Relaxed structures: HfNb2C3

In HfNb2C3, every Nb atom was replaced by V, Mo or W. Each began in the structure of HfNb2C3, and the atoms and the lattice relaxed within its symmetry.

HfNb2C3 (P-3m1), relaxed in AM05 (VASP):
{"group": "P-3m1", "cell": {"a": 3.189, "c": 7.791}, "sites": [["C", "1b", 0, 0, 0.5], ["C", "2d", "1/3", "2/3", 0.8291], ["Hf", "1a", 0, 0, 0], ["Nb", "2d", "1/3", "2/3", 0.3395]]}

HfNb2C3 (P-3m1), relaxed in BEEF-vdW (VASP):
{"group": "P-3m1", "cell": {"a": 3.21, "c": 7.844}, "sites": [["C", "1b", 0, 0, 0.5], ["C", "2d", "1/3", "2/3", 0.8278], ["Hf", "1a", 0, 0, 0], ["Nb", "2d", "1/3", "2/3", 0.34]]}

HfNb2C3 (P-3m1), relaxed in LAK (VASP):
{"group": "P-3m1", "cell": {"a": 3.24, "c": 7.912}, "sites": [["C", "1b", 0, 0, 0.5], ["C", "2d", "1/3", "2/3", 0.8304], ["Hf", "1a", 0, 0, 0], ["Nb", "2d", "1/3", "2/3", 0.3397]]}

HfV2C3 (P-3m1), relaxed in PBEsol (our DFT code):
{"group": "P-3m1", "cell": {"a": 3.046, "c": 7.36}, "sites": [["C", "1b", 0, 0, 0.5], ["C", "2d", "1/3", "2/3", 0.8127], ["Hf", "1a", 0, 0, 0], ["V", "2d", "1/3", "2/3", 0.3482]]}

HfV2C3 (P-3m1), relaxed in AM05 (VASP):
{"group": "P-3m1", "cell": {"a": 3.045, "c": 7.351}, "sites": [["C", "1b", 0, 0, 0.5], ["C", "2d", "1/3", "2/3", 0.813], ["Hf", "1a", 0, 0, 0], ["V", "2d", "1/3", "2/3", 0.3483]]}

HfV2C3 (P-3m1), relaxed in BEEF-vdW (VASP):
{"group": "P-3m1", "cell": {"a": 3.078, "c": 7.428}, "sites": [["C", "1b", 0, 0, 0.5], ["C", "2d", "1/3", "2/3", 0.8135], ["Hf", "1a", 0, 0, 0], ["V", "2d", "1/3", "2/3", 0.3483]]}

HfV2C3 (P-3m1), relaxed in LAK (VASP):
{"group": "P-3m1", "cell": {"a": 3.088, "c": 7.456}, "sites": [["C", "1b", 0, 0, 0.5], ["C", "2d", "1/3", "2/3", 0.8145], ["Hf", "1a", 0, 0, 0], ["V", "2d", "1/3", "2/3", 0.3484]]}

HfMo2C3 (P-3m1), unstable to distortion according to a learned potential, relaxed in PBEsol (our DFT code):
{"group": "P-3m1", "cell": {"a": 3.109, "c": 7.703}, "sites": [["C", "1b", 0, 0, 0.5], ["C", "2d", "1/3", "2/3", 0.8225], ["Hf", "1a", 0, 0, 0], ["Mo", "2d", "1/3", "2/3", 0.3364]]}

HfMo2C3 (P-3m1), unstable to distortion according to a learned potential, relaxed in AM05 (VASP):
{"group": "P-3m1", "cell": {"a": 3.1, "c": 7.69}, "sites": [["C", "1b", 0, 0, 0.5], ["C", "2d", "1/3", "2/3", 0.8224], ["Hf", "1a", 0, 0, 0], ["Mo", "2d", "1/3", "2/3", 0.3362]]}

HfMo2C3 (P-3m1), unstable to distortion according to a learned potential, relaxed in BEEF-vdW (VASP):
{"group": "P-3m1", "cell": {"a": 3.137, "c": 7.779}, "sites": [["C", "1b", 0, 0, 0.5], ["C", "2d", "1/3", "2/3", 0.8234], ["Hf", "1a", 0, 0, 0], ["Mo", "2d", "1/3", "2/3", 0.336]]}

HfMo2C3 (P-3m1), unstable to distortion according to a learned potential, relaxed in LAK (VASP):
{"group": "P-3m1", "cell": {"a": 3.153, "c": 7.795}, "sites": [["C", "1b", 0, 0, 0.5], ["C", "2d", "1/3", "2/3", 0.8242], ["Hf", "1a", 0, 0, 0], ["Mo", "2d", "1/3", "2/3", 0.3364]]}

HfW2C3 (P-3m1), unstable to distortion according to a learned potential, relaxed in PBEsol (our DFT code):
{"group": "P-3m1", "cell": {"a": 3.12, "c": 7.681}, "sites": [["C", "1b", 0, 0, 0.5], ["C", "2d", "1/3", "2/3", 0.8211], ["Hf", "1a", 0, 0, 0], ["W", "2d", "1/3", "2/3", 0.3378]]}

HfW2C3 (P-3m1), unstable to distortion according to a learned potential, relaxed in AM05 (VASP):
{"group": "P-3m1", "cell": {"a": 3.11, "c": 7.673}, "sites": [["C", "1b", 0, 0, 0.5], ["C", "2d", "1/3", "2/3", 0.8217], ["Hf", "1a", 0, 0, 0], ["W", "2d", "1/3", "2/3", 0.3374]]}

HfW2C3 (P-3m1), unstable to distortion according to a learned potential, relaxed in BEEF-vdW (VASP):
{"group": "P-3m1", "cell": {"a": 3.145, "c": 7.751}, "sites": [["C", "1b", 0, 0, 0.5], ["C", "2d", "1/3", "2/3", 0.8219], ["Hf", "1a", 0, 0, 0], ["W", "2d", "1/3", "2/3", 0.3374]]}

HfW2C3 (P-3m1), unstable to distortion according to a learned potential, relaxed in LAK (VASP):
{"group": "P-3m1", "cell": {"a": 3.146, "c": 7.752}, "sites": [["C", "1b", 0, 0, 0.5], ["C", "2d", "1/3", "2/3", 0.8217], ["Hf", "1a", 0, 0, 0], ["W", "2d", "1/3", "2/3", 0.3377]]}

HfW2C3 (P-3m1), held on the lattice of HfNb2C3, relaxed in r2SCAN (our DFT code):
{"group": "P-3m1", "cell": {"a": 3.208, "c": 7.834}, "sites": [["C", "1b", 0, 0, 0.5], ["C", "2d", "1/3", "2/3", 0.8202], ["Hf", "1a", 0, 0, 0], ["W", "2d", "1/3", "2/3", 0.3393]]}

HfW2C3 (P-3m1), held on the lattice of HfNb2C3, relaxed in PBEsol (our DFT code):
{"group": "P-3m1", "cell": {"a": 3.183, "c": 7.785}, "sites": [["C", "1b", 0, 0, 0.5], ["C", "2d", "1/3", "2/3", 0.82], ["Hf", "1a", 0, 0, 0], ["W", "2d", "1/3", "2/3", 0.3388]]}

HfW2C3 (P-3m1), held on the lattice of HfNb2C3, relaxed in AM05 (VASP):
{"group": "P-3m1", "cell": {"a": 3.188, "c": 7.791}, "sites": [["C", "1b", 0, 0, 0.5], ["C", "2d", "1/3", "2/3", 0.8201], ["Hf", "1a", 0, 0, 0], ["W", "2d", "1/3", "2/3", 0.339]]}

HfW2C3 (P-3m1), held on the lattice of HfNb2C3, relaxed in BEEF-vdW (VASP):
{"group": "P-3m1", "cell": {"a": 3.21, "c": 7.844}, "sites": [["C", "1b", 0, 0, 0.5], ["C", "2d", "1/3", "2/3", 0.8209], ["Hf", "1a", 0, 0, 0], ["W", "2d", "1/3", "2/3", 0.3387]]}

HfW2C3 (P-3m1), held on the lattice of HfNb2C3, relaxed in LAK (VASP):
{"group": "P-3m1", "cell": {"a": 3.241, "c": 7.911}, "sites": [["C", "1b", 0, 0, 0.5], ["C", "2d", "1/3", "2/3", 0.8203], ["Hf", "1a", 0, 0, 0], ["W", "2d", "1/3", "2/3", 0.3395]]}
